W2MoHfSi5 (Cm)

This crystal was built from W2MoGeSi5 (Cm; itself made from WSi2 by substitution) by replacing Ge by Hf.

Method
The geometry is from r2SCAN (VASP, 500 eV cutoff) under symmetry constraints. Values from PBEsol (GPAW), the machine-learned potential PET-MAD-S 1.6 and LAK (VASP) follow a separate relaxation.

Computing times, on virtual CPUs of a shared Intel Xeon server
Method | k-points | One run
r2SCAN (VASP) | 7×7×7 | not given
r2SCAN (GPAW) | 7×7×7 | 4.8 min on 8 CPUs
PBEsol (GPAW) | 7×7×7 | 2.5 min on 6 CPUs
LAK (VASP) | 7×7×7 | not given
PET-MAD-S 1.6 | n/a | under 1 s on 1 CPU
One run is the wall time to compute the 9-atom cell from scratch, at fixed geometry with those k-points, plus any analysis of its bands, orbitals and charges, which differs between methods.

The density of states is a broadened average over interpolated bands, and can be 20% or more from the value at the Fermi level itself.

Structure
{"space_group": "Cm (No. 8)", "abc_angstrom": [12.49, 4.6, 4.681], "angles": [90, 102.53, 90], "sites": [["Si", "2a", 0.1143, 0, 0.5564], ["Si", "2a", 0.2276, 0, 0.1356], ["Si", "2a", 0.7674, 0, 0.8671], ["Si", "2a", 0.4564, 0, 0.2089], ["Si", "2a", 0.5492, 0, 0.7682], ["Hf", "2a", 0.8862, 0, 0.4298], ["Mo", "2a", 0.6631, 0, 0.3328], ["W", "2a", 0.0098, 0, 0.0061], ["W", "2a", 0.326, 0, 0.6952]]}

Properties
Formation energy (eV/atom): r2SCAN gives −0.214, PBEsol gives −0.319, PET-MAD-S 1.6 gives −0.222, LAK gives −0.138
Volume per atom (Å³): r2SCAN gives 14.59, PBEsol gives 14.50, PET-MAD-S 1.6 gives 14.56, LAK gives 14.79
Bulk modulus (GPa): PET-MAD-S 1.6 gives 195
Density of states at E_F (states/eV per atom): r2SCAN gives 0.05, PBEsol gives 0.08, LAK gives 0.04

It has no band gap in r2SCAN.

Stability
At 0 K, PET-MAD-S 1.6 finds no imaginary vibration in a supercell of 72 atoms.